Relaxed structures: Co6Pd

Biaxial strain was applied to Co6Pd in the (100) plane. Positive strain is tensile. Indices refer to the conventional cell of the ordered crystal (C2/m). On the cubic axes of the simpler crystal in which Co and Pd aren't told apart, (100) is of the type {310}. The atoms and the rest of the lattice relaxed, so that the only stress is the imposed one.

Co6Pd (C2/m), -1% biaxial strain in the (100) plane, spin-polarized, relaxed in PBEsol (VASP):
{"group": "C2/m", "cell": {"a": 7.984, "b": 3.501, "c": 5.536, "beta": 97.49}, "sites": [["Co", "4i", 0.0751, 0, 0.7025], ["Co", "4i", 0.144, 0.5, 0.4369], ["Co", "4i", 0.2166, 0, 0.1532], ["Pd", "2b", 0, 0.5, 0]]}

Co6Pd (C2/m), -2% biaxial strain in the (100) plane, spin-polarized, relaxed in PBEsol (VASP):
{"group": "C2/m", "cell": {"a": 8.064, "b": 3.465, "c": 5.48, "beta": 97.0}, "sites": [["Co", "4i", 0.0755, 0, 0.7016], ["Co", "4i", 0.1441, 0.5, 0.4366], ["Co", "4i", 0.2168, 0, 0.1515], ["Pd", "2b", 0, 0.5, 0]]}

Co6Pd (C2/m), -3% biaxial strain in the (100) plane, spin-polarized, relaxed in PBEsol (VASP):
{"group": "C2/m", "cell": {"a": 8.146, "b": 3.43, "c": 5.424, "beta": 96.57}, "sites": [["Co", "4i", 0.0761, 0, 0.7007], ["Co", "4i", 0.1442, 0.5, 0.4361], ["Co", "4i", 0.2171, 0, 0.15], ["Pd", "2b", 0, 0.5, 0]]}

Co6Pd (C2/m), -3% biaxial strain in the (100) plane, other dimensions held, spin-polarized, relaxed in PBEsol (VASP):
{"group": "C2/m", "cell": {"a": 7.905, "b": 3.43, "c": 5.424, "beta": 97.76}, "sites": [["Co", "4i", 0.0755, 0, 0.7028], ["Co", "4i", 0.1441, 0.5, 0.4366], ["Co", "4i", 0.2167, 0, 0.1515], ["Pd", "2b", 0, 0.5, 0]]}
